Relaxed structures from a DFT study of Ga on Al's site in AlN (P63mc)

They can include metastable forms and reference structures, such as a clean host or a free molecule. Learned potentials proposed many of the starting structures, and made any amorphous part.

A periodic cell (Al31GaN32), relaxed in DD-RSH-CAM:
64
Lattice="7.7677 2.6908 -4.9791 -1.5535 8.0724 -4.9791 7.7677 2.6908 4.9791" pbc="T T T"
N 4.659 9.869 -8.041
N 7.767 9.868 -8.041
Al 3.107 8.969 -7.451
Al 6.213 8.971 -7.452
N 4.662 6.277 -5.55
N 7.766 6.322 -5.568
N 3.113 8.968 -5.552
N 6.212 8.975 -5.553
N 9.324 8.973 -5.552
N 10.872 11.655 -5.552
Al 4.65 4.483 -4.963
Ga 7.767 4.484 -4.958
Al 0.006 7.169 -4.963
Al 3.107 7.175 -4.964
Al 6.21 7.185 -4.963
Al 9.322 7.184 -4.963
Al 4.661 9.866 -4.961
Al 7.768 9.864 -4.962
Al 10.873 9.867 -4.962
Al 12.421 12.551 -4.963
N 1.555 4.487 -3.064
N 4.66 4.484 -3.062
N 10.872 4.483 -3.061
N 3.105 7.176 -3.064
N 6.213 7.175 -3.061
N 9.317 7.174 -3.062
N 12.421 7.178 -3.065
N 4.659 9.863 -3.064
N 7.766 9.861 -3.065
N 10.872 9.867 -3.061
N 13.975 9.87 -3.065
N 7.765 4.486 -3.008
Al -0.002 3.595 -2.482
Al 3.106 3.588 -2.473
Al 6.208 3.585 -2.458
Al 9.325 3.585 -2.459
Al 1.554 6.278 -2.473
Al 4.659 6.278 -2.474
Al 7.766 6.284 -2.458
Al 10.872 6.278 -2.473
Al 3.107 8.968 -2.473
Al 6.213 8.97 -2.473
Al 9.32 8.968 -2.472
Al 12.426 8.97 -2.473
N 1.591 0.874 -0.59
N 3.104 3.586 -0.571
N 6.207 3.587 -0.561
N 9.323 3.586 -0.562
N 4.658 6.279 -0.574
N 7.764 6.284 -0.56
N 10.868 6.277 -0.574
N 13.943 6.257 -0.589
N 6.214 8.972 -0.572
N 9.324 8.963 -0.573
Al 3.115 1.791 0.016
Al 4.654 4.488 0.017
Al 7.765 4.485 0.015
Al 10.876 4.485 0.017
Al 6.208 7.178 0.018
Al 9.321 7.175 0.019
N 7.765 4.486 1.92
N 10.877 4.488 1.914
Al 6.206 3.585 2.497
Al 9.326 3.584 2.495

A periodic cell (Al31GaN32, charge -2), relaxed in DD-RSH-CAM:
64
Lattice="7.7677 2.6908 -4.9791 -1.5535 8.0724 -4.9791 7.7677 2.6908 4.9791" pbc="T T T"
N 4.661 9.885 -8.047
N 7.781 9.871 -8.042
Al 6.215 8.985 -7.455
Al 3.11 8.979 -7.446
N 7.757 6.416 -5.73
N 4.655 6.28 -5.559
N 3.108 8.95 -5.553
N 6.209 8.982 -5.558
N 9.349 8.947 -5.549
N 10.907 11.646 -5.549
Al 9.284 7.144 -4.987
Al 0.002 7.209 -4.985
Al 3.109 7.174 -4.964
Al 6.235 7.161 -4.992
Al 4.643 9.841 -4.953
Al 10.876 9.865 -4.968
Al 12.435 12.606 -4.986
Ga 7.723 4.503 -4.927
Al 7.792 9.824 -4.944
N 1.593 4.501 -3.08
N 4.674 4.481 -3.072
N 10.877 4.47 -3.065
N 3.11 7.172 -3.063
N 6.225 7.165 -3.073
N 9.303 7.166 -3.069
N 12.374 7.207 -3.088
N 4.664 9.823 -3.081
N 7.763 9.822 -3.067
N 10.857 9.876 -3.068
N 13.928 9.896 -3.085
Al 3.117 3.592 -2.476
Al 1.559 6.269 -2.464
Al 4.674 6.271 -2.492
Al 10.86 6.27 -2.477
Al 3.117 8.967 -2.465
Al 6.213 8.957 -2.475
Al 9.314 8.961 -2.466
Al 12.411 8.978 -2.478
Al 6.233 3.6 -2.408
Al 9.343 3.576 -2.369
Al 7.766 6.26 -2.402
N 7.795 4.472 -2.116
N 13.851 6.215 -0.757
N 1.64 0.846 -0.715
N 3.076 3.576 -0.582
N 4.658 6.28 -0.594
N 10.858 6.277 -0.58
N 6.207 9.002 -0.581
N 9.338 8.978 -0.573
N 6.084 3.522 -0.478
N 9.464 3.504 -0.456
N 7.758 6.425 -0.476
Al 7.772 4.482 -0.203
Al 3.08 1.773 -0.008
Al 4.61 4.483 0.018
Al 10.924 4.484 0.034
Al 6.189 7.22 0.02
Al 9.333 7.203 0.027
Al 12.449 7.162 -0.013
N 7.761 4.488 1.81
N 10.909 4.509 1.91
Al 6.199 3.589 2.383
Al 9.317 3.589 2.409
Al 7.759 6.29 2.387

A periodic cell (Al31GaN32, charge +2), relaxed in DD-RSH-CAM:
64
Lattice="7.7677 2.6908 -4.9791 -1.5535 8.0724 -4.9791 7.7677 2.6908 4.9791" pbc="T T T"
N 4.662 9.881 -8.058
N 7.759 9.88 -8.065
Al 6.214 8.97 -7.457
N 4.652 6.312 -5.551
N 7.78 6.417 -5.585
N 3.096 8.987 -5.572
N 6.216 8.995 -5.576
N 9.344 9.018 -5.57
N 10.905 11.713 -5.545
Al 3.072 7.217 -4.952
Al 6.203 7.237 -4.967
Al 9.337 7.263 -4.953
Al 4.691 9.87 -4.982
Al 7.777 9.869 -4.985
Al 10.887 9.89 -4.959
Al 12.531 12.449 -4.955
Al 4.414 4.652 -4.861
Ga 7.773 4.741 -4.782
N 1.569 4.511 -3.068
N 4.666 4.481 -3.065
N 10.869 4.491 -3.067
N 3.117 7.189 -3.062
N 6.217 7.156 -3.085
N 9.333 7.19 -3.058
N 4.668 9.844 -3.101
N 7.755 9.842 -3.1
N 10.88 9.873 -3.061
N 13.975 9.868 -3.052
N 12.469 7.151 -3.006
N 7.771 4.525 -2.925
Al 3.083 3.581 -2.463
Al 1.558 6.301 -2.481
Al 4.67 6.298 -2.45
Al 10.878 6.3 -2.456
Al 6.216 8.938 -2.483
Al 3.134 8.974 -2.461
Al 9.317 8.994 -2.486
Al 12.434 8.975 -2.478
Al 10.869 11.664 -2.498
Al 6.208 3.577 -2.447
Al 9.332 3.575 -2.449
Al 7.773 6.343 -2.416
N 0.882 0.649 -0.76
N 14.687 6.023 -0.761
N 3.097 3.616 -0.562
N 6.201 3.588 -0.564
N 9.352 3.592 -0.571
N 4.648 6.257 -0.562
N 7.782 6.291 -0.562
N 10.871 6.286 -0.561
N 6.214 8.804 -0.594
N 9.301 9.01 -0.578
Al 7.785 4.499 -0.052
Al 4.679 4.505 0.046
Al 10.884 4.486 0.046
Al 6.209 7.098 0.041
Al 9.288 7.203 0.025
Al 7.673 9.753 0.016
Al 3.331 1.948 0.107
N 7.772 4.548 1.806
N 10.832 4.471 1.967
Al 6.323 3.567 2.391
Al 9.223 3.562 2.384
Al 7.775 6.302 2.469

A periodic cell (Al31GaN32, charge -4), relaxed in DD-RSH-CAM:
64
Lattice="7.7677 2.6908 -4.9791 -1.5535 8.0724 -4.9791 7.7677 2.6908 4.9791" pbc="T T T"
N 4.664 9.839 -8.051
N 7.787 9.887 -8.055
Al 3.123 8.963 -7.464
Al 6.23 8.986 -7.469
N 7.804 6.37 -5.566
N 3.145 8.963 -5.574
N 6.252 8.967 -5.583
N 4.665 6.253 -5.545
N 9.348 8.909 -5.54
N 10.876 11.443 -5.473
Ga 7.484 4.337 -5.301
Al 6.247 7.158 -4.974
Al -0.026 7.256 -4.982
Al 7.821 9.841 -4.959
Al 4.696 9.888 -5.017
Al 12.335 12.61 -4.988
Al 9.35 7.133 -4.937
Al 3.116 7.195 -4.939
Al 10.886 9.75 -4.92
N 12.444 7.241 -3.177
N 4.741 9.861 -3.167
N 4.629 4.504 -3.082
N 10.933 4.496 -3.073
N 3.124 7.225 -3.051
N 6.236 7.195 -3.079
N 7.812 9.848 -3.068
N 13.971 9.894 -3.07
N 1.527 4.52 -3.016
N 9.4 7.183 -3.045
N 10.896 9.837 -3.021
Al 6.306 3.639 -2.655
Al 3.097 3.594 -2.496
N 7.892 4.56 -2.453
Al 1.579 6.301 -2.452
Al 4.669 6.296 -2.503
Al 12.467 8.945 -2.467
Al 6.228 9.007 -2.496
Al 9.418 3.601 -2.428
Al 11.046 6.253 -2.35
Al 7.825 6.356 -2.429
Al 9.351 8.954 -2.438
Al 3.197 9.128 -2.352
N 12.912 5.684 -1.085
N 1.669 0.904 -0.651
N 6.188 3.553 -0.664
N 9.483 3.507 -0.563
N 3.125 3.576 -0.601
N 4.678 6.26 -0.613
N 7.696 6.459 -0.566
N 6.178 9.038 -0.592
N 10.637 6.336 -0.49
N 9.307 9.021 -0.544
Al 7.83 4.522 -0.34
Al 3.142 1.796 0.008
Al 4.704 4.462 -0.045
Al 10.975 4.511 -0.013
Al 12.363 7.086 -0.013
Al 6.161 7.236 0.016
Al 9.208 7.247 0.089
N 7.88 4.537 1.574
N 10.925 4.499 1.897
Al 9.298 3.627 2.418
Al 6.285 3.654 2.513
Al 7.74 6.19 2.487

A periodic cell (Al31GaN32, charge -3, net moment 1 μB), relaxed in DD-RSH-CAM:
64
Lattice="7.7677 2.6908 -4.9791 -1.5535 8.0724 -4.9791 7.7677 2.6908 4.9791" pbc="T T T"
N 4.657 9.892 -8.045
N 7.776 9.861 -8.044
Al 3.096 8.985 -7.442
Al 6.211 8.979 -7.446
N 7.777 6.456 -5.759
N 4.632 6.295 -5.573
N 9.359 8.943 -5.555
N 3.104 8.958 -5.551
N 6.205 8.957 -5.556
N 10.915 11.633 -5.552
Al 6.241 7.091 -4.957
Al 9.289 7.134 -4.98
Al 0.005 7.214 -4.991
Al 3.097 7.181 -4.971
Al 4.645 9.825 -4.955
Al 7.789 9.817 -4.975
Al 10.874 9.863 -4.965
Al 12.442 12.595 -4.988
Al 4.769 4.503 -4.949
Ga 7.675 4.591 -4.817
N 1.59 4.502 -3.093
N 10.899 4.481 -3.05
N 3.109 7.173 -3.065
N 9.303 7.168 -3.058
N 12.382 7.209 -3.083
N 4.669 9.822 -3.088
N 7.761 9.812 -3.103
N 10.854 9.879 -3.069
N 13.926 9.894 -3.091
N 4.635 4.481 -3.028
N 6.207 7.193 -3.034
Al 3.094 3.585 -2.47
Al 1.557 6.266 -2.469
Al 4.669 6.272 -2.478
Al 10.872 6.276 -2.46
Al 3.125 8.97 -2.465
Al 6.214 8.975 -2.472
Al 9.306 8.969 -2.466
Al 12.408 8.982 -2.477
Al 6.2 3.611 -2.392
Al 9.304 3.608 -2.447
Al 7.748 6.263 -2.402
N 7.755 4.479 -2.098
N 1.717 0.783 -0.786
N 13.865 6.181 -0.764
N 3.075 3.571 -0.577
N 4.657 6.277 -0.58
N 10.894 6.29 -0.571
N 6.213 8.997 -0.577
N 9.339 8.966 -0.576
N 6.076 3.51 -0.461
N 9.465 3.505 -0.488
N 7.768 6.427 -0.47
Al 7.772 4.476 -0.209
Al 3.04 1.769 0.004
Al 4.606 4.474 0.023
Al 10.928 4.489 0.007
Al 6.196 7.219 0.018
Al 9.355 7.199 0.019
N 7.767 4.485 1.793
N 10.911 4.515 1.881
Al 6.211 3.584 2.389
Al 9.33 3.578 2.387
Al 7.764 6.288 2.376
